Crystal record: FeNi2Ge (Fm-3m)

This crystal was modelled from FeCo2Ge (Fm-3m) by replacing Co by Ni.

The geometry is from PBEsol (GPAW, 650 eV cutoff) under symmetry constraints. Values from the machine-learned potential SevenNet-0 and r2SCAN (VASP) follow a separate relaxation.

Computing times, on virtual CPUs of a shared Intel Xeon server
Method | k-points | One run
PBEsol (GPAW) | 11×11×11 | 5.2 min on 2 CPUs
r2SCAN (VASP) | 11×11×11 | not given
RPA@PBEsol (VASP) | n/a | not given
SevenNet-0 | n/a | under 1 s on 1 CPU
PBEsol+DMFT (w2dynamics) | 18×18×18 | not given
One run is the wall time to compute the 4-atom cell from scratch, at fixed geometry with those k-points, plus any analysis of its bands, orbitals and charges, which differs between methods. The RPA's time for a cell covers about twenty starts of its program, on the primitive cell and several k-meshes, which count as one run. DMFT's k-points and times are for primitive cells, which can have fewer atoms, and one run covers its bands and all the iterations of its loop.

A machine-learned potential finds that this structure, once disturbed, distorts and gains at least 25 meV per atom. The Fermi velocity is from interpolated bands, which at times puts it 10 to 20% too low. The density of states is a broadened average over interpolated bands, and can be 20% or more from the value at the Fermi level itself. The spins were started parallel, and another order may lie lower.

{"space_group": "Fm-3m (No. 225)", "abc_angstrom": [5.685, 5.685, 5.685], "angles": [90, 90, 90], "sites": [["Fe", "4a", 0, 0, 0], ["Ni", "8c", 0.25, 0.25, 0.25], ["Ge", "4b", 0, 0, 0.5]]}

At 0 K, SevenNet-0 finds it unstable against strain. The RPA's numerical error is about 5 meV per atom in a crystal with a clear gap and 15 in one without (40 in a magnetic metal), or at times three times that, so it doesn't resolve smaller differences. Its formation energies count from magnetic elements whose own energies can be 0.1 to 0.2 eV per atom off. In RPA@PBEsol (VASP), at the PBEsol geometry and so with some strain energy, this crystal's formation energy from the elements is −0.145 eV/atom.

Formation energy (eV/atom): PBEsol gives −0.162, SevenNet-0 gives −0.177, r2SCAN gives −0.159
Spin moment per atom (μB): PBEsol gives 0.79, r2SCAN gives 0.88
Volume per atom (Å³): PBEsol gives 11.48, SevenNet-0 gives 11.95, r2SCAN gives 11.64
Density of states at E_F (states/eV per atom): PBEsol gives 0.83, r2SCAN gives 0.57
Mean Fermi velocity (10⁵ m/s): PBEsol gives 3.4, r2SCAN gives 4.5

It has no band gap in PBEsol, and the states at the Fermi level are mainly Fe d and Ni d. LDA in the program VASP disagrees on the density of states at E_F, giving 1.05 states/eV per atom. Dynamical mean-field theory (PBEsol+DMFT in w2dynamics; U = 6.6 eV and J = 0.82 eV on Fe d; U = 8.5 eV and J = 0.93 eV on Ni d) describes the paramagnet at 600 K. Such results depend on U and J. The paramagnet is a metal whose carriers scatter strongly off the large moments of Fe, so no mass enhancement is given. It has unscreened d moments of up to 2.5 μB.

The measured formation enthalpy is −0.2674 eV/atom (Yin et al., 2016; on samples of about this composition whose sites are disordered; it is an enthalpy at finite temperature), while PBEsol gives −0.162 eV/atom.